Relaxed structures: GaScAl2O6

One point defect at a time was put into GaScAl2O6: Al vacancy (site 1 of 2); Al vacancy (site 2 of 2); Sc-on-Ga antisite. The perfect cell has 40 atoms. Its lattice was held, and the atoms relaxed.

A neutral Al vacancy (site 1 of 2) in GaScAl2O6 (R3), 40-atom cell, spin-polarized, relaxed in PBE (VASP):
{"group": "R3", "cell": {"a": 10.064, "c": 13.503}, "sites": [["Al", "3a", 0, 0, 0.6515], ["Al", "9b", 0.0006, 0.5025, 0.853], ["Al", "9b", 0.1691, 0.3418, 0.9833], ["Ga", "3a", 0, 0, 0.3626], ["Ga", "9b", 0.171, 0.3483, 0.6908], ["O", "9b", 0.0033, 0.3585, 0.7544], ["O", "9b", 0.0034, 0.6626, 0.5806], ["O", "9b", 0.0072, 0.1634, 0.2546], ["O", "9b", 0.0213, 0.8607, 0.7337], ["O", "9b", 0.0248, 0.8318, 0.0819], ["O", "9b", 0.1438, 0.4688, 0.5916], ["O", "9b", 0.1639, 0.0028, 0.5754], ["O", "9b", 0.169, 0.6882, 0.0836], ["Sc", "3a", 0, 0, 0.1493], ["Sc", "9b", 0.1771, 0.8173, 0.4778]]}

A neutral Al vacancy (site 2 of 2) in GaScAl2O6 (R3), 40-atom cell, spin-polarized, relaxed in PBE (VASP):
{"group": "R3", "cell": {"a": 10.064, "c": 13.503}, "sites": [["Al", "3a", 0, 0, 0.8465], ["Al", "9b", 0.0006, 0.5016, 0.6479], ["Al", "9b", 0.0047, 0.5028, 0.854], ["Ga", "3a", 0, 0, 0.3509], ["Ga", "9b", 0.0134, 0.5081, 0.3523], ["O", "9b", 0.0015, 0.6752, 0.5878], ["O", "9b", 0.0021, 0.1676, 0.9143], ["O", "9b", 0.0056, 0.1984, 0.5842], ["O", "9b", 0.0141, 0.366, 0.7457], ["O", "9b", 0.0151, 0.857, 0.7644], ["O", "9b", 0.0156, 0.8206, 0.0807], ["O", "9b", 0.1589, 0.0013, 0.2504], ["O", "9b", 0.1793, 0.6976, 0.0843], ["Sc", "3a", 0, 0, 0.1364], ["Sc", "9b", 0.0052, 0.4976, 0.14]]}

A neutral Sc-on-Ga antisite in GaScAl2O6 (R3), 40-atom cell, relaxed in PBE (VASP):
{"group": "R3", "cell": {"a": 10.064, "c": 13.503}, "sites": [["Al", "3a", 0, 0, 0.6482], ["Al", "3a", 0, 0, 0.8539], ["Al", "9b", 0.0007, 0.501, 0.8544], ["Al", "9b", 0.0031, 0.5009, 0.648], ["Ga", "9b", 0.0008, 0.5006, 0.3539], ["O", "9b", 0, 0.1644, 0.2498], ["O", "9b", 0.0006, 0.6629, 0.2524], ["O", "9b", 0.0044, 0.1723, 0.5847], ["O", "9b", 0.0083, 0.3608, 0.7476], ["O", "9b", 0.0096, 0.8621, 0.7491], ["O", "9b", 0.0176, 0.8256, 0.0813], ["O", "9b", 0.1695, 0.4965, 0.5843], ["O", "9b", 0.1702, 0.6967, 0.0861], ["Sc", "3a", 0, 0, 0.1394], ["Sc", "3a", 0, 0, 0.3545], ["Sc", "9b", 0.1673, 0.3353, 0.4765]]}
